NbRhSi (F-43m)

This crystal was built from NbRhSn (F-43m) by replacing Sn by Si.

How was it computed?
Structure relaxed by r2SCAN in the program VASP. Also run on that structure: the hybrid HSE06 (VASP).

Computing times, on virtual CPUs of a shared Intel Xeon server
Method | k-points | One run
r2SCAN (VASP) | 9×9×9 | not given
MS2 (GPAW) | 9×9×9 | 48 s on 2 CPUs
LMBJ (VASP) | 9×9×9 | not given
revM06 (VASP) | 5×5×5 | not given
HSE06 (VASP) | 5×5×5 | not given
RPA@r2SCAN (VASP) | n/a | not given
PBEsol+DMFT (w2dynamics) | 18×18×18 | not given
One run is the wall time to compute the 3-atom cell from scratch, at fixed geometry with those k-points, plus any analysis of its bands, orbitals and charges, which differs between methods. The RPA's time for a cell covers about twenty starts of its program, on the primitive cell and several k-meshes, which count as one run. DMFT's k-points and times are for primitive cells, which can have fewer atoms, and one run covers its bands and all the iterations of its loop.

A mobility here is the drift mobility that phonons alone allow, with no impurities, defects or alloy disorder; a Hall mobility can be 0.6 to 2 times that. It is from the Boltzmann equation at the r2SCAN geometry, with bands fitted to a separate HSE06 run and spin–orbit coupling added. The phonons and couplings are PBEsol's, as the program for them takes no meta-GGA. The phonons are adjusted to match the speeds of sound and zone-centre vibrations of r2SCAN (VASP), and PBEsol's permittivity is lowered by a rule tuned to measured ones. In tests with r2SCAN the mobility was 0.7 to 1.2 times the highest measured one for the purest crystals (Si, Ge, GaAs and InP). Across 33 crystals this ratio was typically 1.3, as it was with PBEsol, and between 0.8 and 5 in four cases out of five. A change of under about 10% can be numerical.

What does the calculation predict?
Property | Method and value
Band gap (eV) | r2SCAN gives 0.67, HSE06 gives 1.16
Formation energy (eV/atom) | r2SCAN gives −0.737
Volume per atom (Å³) | r2SCAN gives 16.91
Electron mobility at 300 K (mean over directions), in cm²/(V s) | r2SCAN gives 1084

In r2SCAN the gap is indirect; the valence edge is mainly Rh d and Si p; the conduction edge is mainly Nb d. revM06 typically makes a semiconductor's gap 1.3 eV too wide. The hybrid revM06 in the program VASP disagrees on the band gap, giving 2.70 eV. Dynamical mean-field theory (PBEsol+DMFT in w2dynamics; U = 3 eV and J = 0.48 eV on Nb d; U = 4.5 eV and J = 0.67 eV on Rh d) describes the paramagnet at 600 K. Such results depend on U and J, and a gap is typically 0.6 eV off. The paramagnet is an insulator, whose gap is set by a wide band with few states. It has a gap of about 0.5 eV and no large unscreened d moment.

What is known of its stability?
At 0 K, r2SCAN finds no imaginary vibration at the zone centre. The RPA's numerical error is about 5 meV per atom in a crystal with a clear gap and 15 in one without, or at times three times that, so it doesn't resolve smaller differences. In RPA@r2SCAN (VASP), at the r2SCAN geometry, this crystal's formation energy from the elements is −0.627 eV/atom.

Where are the atoms?
The crystal is cubic (F-43m). Its primitive cell in extended XYZ format, in Å:
3
Lattice="0 2.9382 2.9382 2.9382 0 2.9382 2.9382 2.9382 0" pbc="T T T"
Nb 0 0 0
Rh 4.407 4.407 4.407
Si 2.938 2.938 2.938